Relaxed structures: AgCuInGaTe4

The amount of Hg in AgCuInGaTe4 was varied, by putting it in place of one Ga atom in cells of 64 and 40 atoms. In each cell the atoms and the lattice relaxed.

AgCuInGaTe4 (I-4), relaxed in r2SCAN (our DFT code):
{"group": "I-4", "cell": {"a": 6.292, "c": 12.328}, "sites": [["Ag", "2a", 0, 0, 0], ["Cu", "2d", 0, 0.5, 0.75], ["Ga", "2b", 0, 0, 0.5], ["In", "2c", 0, 0.5, 0.25], ["Te", "8g", 0.224, 0.7427, 0.6256]]}

AgCuInGaTe4 (I-4), relaxed in PBEsol (our DFT code):
{"group": "I-4", "cell": {"a": 6.222, "c": 12.271}, "sites": [["Ag", "2a", 0, 0, 0], ["Cu", "2d", 0, 0.5, 0.75], ["Ga", "2b", 0, 0, 0.5], ["In", "2c", 0, 0.5, 0.25], ["Te", "8g", 0.225, 0.7382, 0.6254]]}

AgCuInGaTe4 (I-4), relaxed in LDA+U (VASP):
{"group": "I-4", "cell": {"a": 6.159, "c": 12.164}, "sites": [["Ag", "2a", 0, 0, 0], ["Cu", "2d", 0, 0.5, 0.75], ["Ga", "2b", 0, 0, 0.5], ["In", "2c", 0, 0.5, 0.25], ["Te", "8g", 0.2254, 0.7384, 0.6252]]}

AgCuInGaTe4 (I-4), relaxed in r2SCAN+D4 (our DFT code):
{"group": "I-4", "cell": {"a": 6.264, "c": 12.268}, "sites": [["Ag", "2a", 0, 0, 0], ["Cu", "2d", 0, 0.5, 0.75], ["Ga", "2b", 0, 0, 0.5], ["In", "2c", 0, 0.5, 0.25], ["Te", "8g", 0.2241, 0.7423, 0.6256]]}

AgCuInGaTe4 (I-4), relaxed in HSE06 (our DFT code):
{"group": "I-4", "cell": {"a": 6.313, "c": 12.342}, "sites": [["Ag", "2a", 0, 0, 0], ["Cu", "2d", 0, 0.5, 0.75], ["Ga", "2b", 0, 0, 0.5], ["In", "2c", 0, 0.5, 0.25], ["Te", "8g", 0.2258, 0.7465, 0.6254]]}

AgCuInGaTe4 (I-4), relaxed in LDA (CP2K):
{"group": "I-4", "cell": {"a": 6.196, "c": 12.207}, "sites": [["Ag", "2a", 0, 0, 0], ["Cu", "2d", 0, 0.5, 0.75], ["Ga", "2b", 0, 0, 0.5], ["In", "2c", 0, 0.5, 0.25], ["Te", "8g", 0.2252, 0.7392, 0.6254]]}

Hg substituting for Ga in AgCuInGaTe4 (I-4), 12.5% Hg, relaxed in r2SCAN (our DFT code):
{"group": "I-4", "cell": {"a": 12.576, "c": 24.808}, "sites": [["Ag", "2c", 0, 0.5, 0.25], ["Ag", "2d", 0, 0.5, 0.75], ["Ag", "4e", 0, 0, 0.2494], ["Ag", "8g", 0.2485, 0.7509, 0.5003], ["Cu", "8g", 0.0011, 0.25, 0.375], ["Cu", "8g", 0.0018, 0.7467, 0.8732], ["Ga", "2b", 0, 0, 0.5], ["Ga", "4f", 0, 0.5, 0.0002], ["Ga", "8g", 0.2483, 0.7505, 0.2496], ["Hg", "2a", 0, 0, 0], ["In", "8g", 0.0003, 0.7507, 0.6247], ["In", "8g", 0.0037, 0.2502, 0.1254], ["Te", "8g", 0.1108, 0.8712, 0.4372], ["Te", "8g", 0.1116, 0.371, 0.9369], ["Te", "8g", 0.113, 0.3721, 0.4369], ["Te", "8g", 0.1178, 0.863, 0.9336], ["Te", "8g", 0.1189, 0.6391, 0.312], ["Te", "8g", 0.1211, 0.1377, 0.8136], ["Te", "8g", 0.1212, 0.138, 0.3125], ["Te", "8g", 0.1232, 0.6354, 0.8115]]}

Hg substituting for Ga in AgCuInGaTe4 (I-4), 12.5% Hg, relaxed in PBEsol (our DFT code):
{"group": "I-4", "cell": {"a": 12.44, "c": 24.668}, "sites": [["Ag", "2c", 0, 0.5, 0.25], ["Ag", "2d", 0, 0.5, 0.75], ["Ag", "4e", 0, 0, 0.2495], ["Ag", "8g", 0.2483, 0.7512, 0.5002], ["Cu", "8g", 0.0011, 0.2501, 0.375], ["Cu", "8g", 0.0015, 0.7465, 0.8733], ["Ga", "2b", 0, 0, 0.5], ["Ga", "4f", 0, 0.5, 0.0002], ["Ga", "8g", 0.2483, 0.7505, 0.2496], ["Hg", "2a", 0, 0, 0], ["In", "8g", 0.0003, 0.7509, 0.6246], ["In", "8g", 0.0037, 0.2499, 0.1253], ["Te", "8g", 0.1111, 0.869, 0.4373], ["Te", "8g", 0.1121, 0.3688, 0.937], ["Te", "8g", 0.1136, 0.37, 0.437], ["Te", "8g", 0.117, 0.6384, 0.312], ["Te", "8g", 0.1175, 0.8614, 0.9342], ["Te", "8g", 0.1188, 0.1373, 0.8135], ["Te", "8g", 0.119, 0.1376, 0.3124], ["Te", "8g", 0.1212, 0.635, 0.8115]]}

Hg substituting for Ga in AgCuInGaTe4 (I-4), 12.5% Hg, relaxed in r2SCAN+D4 (our DFT code):
{"group": "I-4", "cell": {"a": 12.522, "c": 24.677}, "sites": [["Ag", "2c", 0, 0.5, 0.25], ["Ag", "2d", 0, 0.5, 0.75], ["Ag", "4e", 0, 0, 0.2494], ["Ag", "8g", 0.2484, 0.751, 0.5004], ["Cu", "8g", 0.0011, 0.25, 0.375], ["Cu", "8g", 0.0017, 0.7465, 0.8731], ["Ga", "2b", 0, 0, 0.5], ["Ga", "4f", 0, 0.5, 0.0002], ["Ga", "8g", 0.2482, 0.7505, 0.2495], ["Hg", "2a", 0, 0, 0], ["In", "8g", 0.0002, 0.7508, 0.6246], ["In", "8g", 0.0038, 0.2502, 0.1254], ["Te", "8g", 0.1108, 0.871, 0.4373], ["Te", "8g", 0.1116, 0.3709, 0.9369], ["Te", "8g", 0.113, 0.372, 0.4368], ["Te", "8g", 0.1178, 0.8627, 0.9337], ["Te", "8g", 0.1188, 0.6391, 0.3119], ["Te", "8g", 0.1209, 0.1376, 0.8136], ["Te", "8g", 0.1211, 0.1379, 0.3125], ["Te", "8g", 0.1232, 0.6353, 0.8114]]}

Hg substituting for Ga in AgCuInGaTe4 (I-4), 12.5% Hg, relaxed in HSE06 (our DFT code):
{"group": "I-4", "cell": {"a": 12.617, "c": 24.82}, "sites": [["Ag", "2c", 0, 0.5, 0.25], ["Ag", "2d", 0, 0.5, 0.75], ["Ag", "4e", 0, 0, 0.2494], ["Ag", "8g", 0.2486, 0.751, 0.5001], ["Cu", "8g", 0.0011, 0.25, 0.3751], ["Cu", "8g", 0.0016, 0.747, 0.8732], ["Ga", "2b", 0, 0, 0.5], ["Ga", "4f", 0, 0.5, 0.0001], ["Ga", "8g", 0.2482, 0.7504, 0.2495], ["Hg", "2a", 0, 0, 0], ["In", "8g", 0.0003, 0.7506, 0.6248], ["In", "8g", 0.0039, 0.2504, 0.1253], ["Te", "8g", 0.1118, 0.8732, 0.4373], ["Te", "8g", 0.1126, 0.3728, 0.937], ["Te", "8g", 0.1138, 0.3739, 0.437], ["Te", "8g", 0.1184, 0.8648, 0.9339], ["Te", "8g", 0.1207, 0.6382, 0.3118], ["Te", "8g", 0.123, 0.1371, 0.3124], ["Te", "8g", 0.1231, 0.1366, 0.8135], ["Te", "8g", 0.1249, 0.6348, 0.8113]]}

Hg substituting for Ga in AgCuInGaTe4 (I-4), 12.5% Hg, relaxed in LDA (CP2K):
{"group": "I-4", "cell": {"a": 12.386, "c": 24.542}, "sites": [["Ag", "2c", 0, 0.5, 0.25], ["Ag", "2d", 0, 0.5, 0.75], ["Ag", "4e", 0, 0, 0.2495], ["Ag", "8g", 0.2482, 0.7513, 0.5003], ["Cu", "8g", 0.0012, 0.2501, 0.375], ["Cu", "8g", 0.0015, 0.7465, 0.8733], ["Ga", "2b", 0, 0, 0.5], ["Ga", "4f", 0, 0.5, 0.0002], ["Ga", "8g", 0.2482, 0.7506, 0.2496], ["Hg", "2a", 0, 0, 0], ["In", "8g", 0.0003, 0.7509, 0.6246], ["In", "8g", 0.0035, 0.25, 0.1253], ["Te", "8g", 0.1112, 0.8695, 0.4373], ["Te", "8g", 0.1123, 0.3692, 0.937], ["Te", "8g", 0.1137, 0.3704, 0.437], ["Te", "8g", 0.1175, 0.6383, 0.312], ["Te", "8g", 0.1178, 0.8618, 0.9342], ["Te", "8g", 0.1192, 0.1371, 0.8135], ["Te", "8g", 0.1195, 0.1374, 0.3124], ["Te", "8g", 0.1216, 0.6348, 0.8115]]}

Hg substituting for Ga in AgCuInGaTe4 (I-4), 20% Hg, relaxed in r2SCAN (our DFT code):
{"group": "I-4", "cell": {"a": 14.065, "c": 12.423}, "sites": [["Ag", "2a", 0, 0, 0], ["Ag", "8g", 0.0974, 0.2993, 0.5001], ["Cu", "2c", 0, 0.5, 0.25], ["Cu", "8g", 0.0998, 0.7966, 0.7551], ["Ga", "8g", 0.1024, 0.3008, 0.001], ["Hg", "2b", 0, 0, 0.5], ["In", "2d", 0, 0.5, 0.75], ["In", "8g", 0.1027, 0.8006, 0.2462], ["Te", "8g", 0.0399, 0.1553, 0.6352], ["Te", "8g", 0.0468, 0.6593, 0.8785], ["Te", "8g", 0.0524, 0.6396, 0.3718], ["Te", "8g", 0.0624, 0.1526, 0.1248], ["Te", "8g", 0.2353, 0.7511, 0.6238]]}

Hg substituting for Ga in AgCuInGaTe4 (I-4), 20% Hg, relaxed in PBEsol (our DFT code):
{"group": "I-4", "cell": {"a": 13.916, "c": 12.342}, "sites": [["Ag", "2a", 0, 0, 0], ["Ag", "8g", 0.0975, 0.3002, 0.4999], ["Cu", "2c", 0, 0.5, 0.25], ["Cu", "8g", 0.1, 0.7968, 0.7546], ["Ga", "8g", 0.1025, 0.3003, 0.001], ["Hg", "2b", 0, 0, 0.5], ["In", "2d", 0, 0.5, 0.75], ["In", "8g", 0.1027, 0.8009, 0.2467], ["Te", "8g", 0.0391, 0.1568, 0.6336], ["Te", "8g", 0.0484, 0.6601, 0.8784], ["Te", "8g", 0.0509, 0.639, 0.3721], ["Te", "8g", 0.0628, 0.1504, 0.125], ["Te", "8g", 0.2352, 0.753, 0.6237]]}

Hg substituting for Ga in AgCuInGaTe4 (I-4), 20% Hg, relaxed in LDA+U (VASP):
{"group": "I-4", "cell": {"a": 13.776, "c": 12.228}, "sites": [["Ag", "2a", 0, 0, 0], ["Ag", "8g", 0.0975, 0.3008, 0.5], ["Cu", "2c", 0, 0.5, 0.25], ["Cu", "8g", 0.1004, 0.7971, 0.7545], ["Ga", "8g", 0.1025, 0.3002, 0.001], ["Hg", "2b", 0, 0, 0.5], ["In", "2d", 0, 0.5, 0.75], ["In", "8g", 0.1028, 0.8008, 0.247], ["Te", "8g", 0.0391, 0.1572, 0.6334], ["Te", "8g", 0.0483, 0.6602, 0.8783], ["Te", "8g", 0.0509, 0.639, 0.3725], ["Te", "8g", 0.0622, 0.1503, 0.1249], ["Te", "8g", 0.2356, 0.7533, 0.6232]]}

Hg substituting for Ga in AgCuInGaTe4 (I-4), 20% Hg, relaxed in r2SCAN+D4 (our DFT code):
{"group": "I-4", "cell": {"a": 14.001, "c": 12.364}, "sites": [["Ag", "2a", 0, 0, 0], ["Ag", "8g", 0.0973, 0.2993, 0.4999], ["Cu", "2c", 0, 0.5, 0.25], ["Cu", "8g", 0.0999, 0.7965, 0.7554], ["Ga", "8g", 0.1025, 0.3008, 0.001], ["Hg", "2b", 0, 0, 0.5], ["In", "2d", 0, 0.5, 0.75], ["In", "8g", 0.1026, 0.8006, 0.2461], ["Te", "8g", 0.0397, 0.1554, 0.6352], ["Te", "8g", 0.047, 0.6593, 0.8787], ["Te", "8g", 0.0523, 0.6396, 0.3717], ["Te", "8g", 0.0625, 0.1525, 0.1247], ["Te", "8g", 0.2352, 0.7513, 0.6237]]}

Hg substituting for Ga in AgCuInGaTe4 (I-4), 20% Hg, relaxed in HSE06 (our DFT code):
{"group": "I-4", "cell": {"a": 14.112, "c": 12.419}, "sites": [["Ag", "2a", 0, 0, 0], ["Ag", "8g", 0.0978, 0.3002, 0.5008], ["Cu", "2c", 0, 0.5, 0.25], ["Cu", "8g", 0.1, 0.7971, 0.7543], ["Ga", "8g", 0.1024, 0.3005, 0.0011], ["Hg", "2b", 0, 0, 0.5], ["In", "2d", 0, 0.5, 0.75], ["In", "8g", 0.1027, 0.8007, 0.247], ["Te", "8g", 0.041, 0.1545, 0.6341], ["Te", "8g", 0.0454, 0.6586, 0.878], ["Te", "8g", 0.0534, 0.6407, 0.3725], ["Te", "8g", 0.0607, 0.1536, 0.1249], ["Te", "8g", 0.2372, 0.75, 0.6232]]}

Hg substituting for Ga in AgCuInGaTe4 (I-4), 20% Hg, relaxed in LDA (CP2K):
{"group": "I-4", "cell": {"a": 13.857, "c": 12.28}, "sites": [["Ag", "2a", 0, 0, 0], ["Ag", "8g", 0.0976, 0.3002, 0.4998], ["Cu", "2c", 0, 0.5, 0.25], ["Cu", "8g", 0.1001, 0.7967, 0.7547], ["Ga", "8g", 0.1024, 0.3003, 0.001], ["Hg", "2b", 0, 0, 0.5], ["In", "2d", 0, 0.5, 0.75], ["In", "8g", 0.1026, 0.8007, 0.2467], ["Te", "8g", 0.0394, 0.1566, 0.6337], ["Te", "8g", 0.0481, 0.6598, 0.8784], ["Te", "8g", 0.0512, 0.6392, 0.3722], ["Te", "8g", 0.0625, 0.1507, 0.125], ["Te", "8g", 0.2355, 0.7527, 0.6237]]}
